Triclinic Pt10SiGe from first principles

Pt10SiGe was derived from Ni5Ge (C2/m) by replacing Ni by Pt, then replacing 50% of the Ge by Si in an ordered pattern.

How was it computed?
The geometry is from r2SCAN (500 eV cutoff) under symmetry constraints. Values from the hybrid HSE06 and PBEsol follow a separate relaxation.

Computing times, on virtual CPUs of a shared AMD EPYC server
Method | k-points | One run
r2SCAN | 7×6×5 | 93 s on 2 CPUs
PBEsol | 7×6×5 | 2.4 min on 1 CPU
r2SCAN+SOC | 7×6×5 | 74 s on 8 CPUs
HSE06 | 7×6×5 | 2.1 min on 8 CPUs
HSE12s | 7×6×5 | 2.3 min on 8 CPUs
One run is the wall time to compute the 12-atom cell from scratch, at fixed geometry with those k-points, plus any analysis of its bands, orbitals and charges, which differs between methods.

HSE06 tends to make a metal's bands too wide and its moments too large, so a GGA is often nearer to measurement. The density of states is a broadened average over interpolated bands, and can be 20% or more from the value at the Fermi level itself.

What does the calculation predict?
Property | r2SCAN | HSE06 | PBEsol
Formation energy (eV/atom) | −0.210 | −0.300 | −0.220
Volume per atom (Å³) | 15.42 | 15.23 | 14.97
Bulk modulus (GPa) | n/a | n/a | 239
Density of states within 0.4 eV of E_F (states/eV per atom) | 0.76 | 0.57 | 0.80
Shear modulus (GPa) | n/a | n/a | 41
Debye temperature from elasticity (K) | n/a | n/a | 202

It has no band gap in r2SCAN, and the states at the Fermi level are mainly Pt d. It has none in HSE06 or HSE12s either.

What is known of its stability?
At 0 K, r2SCAN finds no imaginary vibration at the zone centre.

Where are the atoms?
data_Pt10SiGe
_symmetry_space_group_name_H-M 'P-1'
_symmetry_Int_Tables_number 2
_cell_length_a 4.882
_cell_length_b 5.506
_cell_length_c 7.375
_cell_angle_alpha 104.73
_cell_angle_beta 100.09
_cell_angle_gamma 98.2
loop_
_atom_site_label
_atom_site_fract_x
_atom_site_fract_y
_atom_site_fract_z
Pt1 0.2378 0.2224 0.3024
Pt2 0.3213 0.7511 0.396
Pt3 0.1057 0.7534 0.0208
Pt4 0.3131 0.0448 0.8071
Pt5 0.233 0.4985 0.6761
Si1 0 0 0.5
Ge1 0.5 0.5 0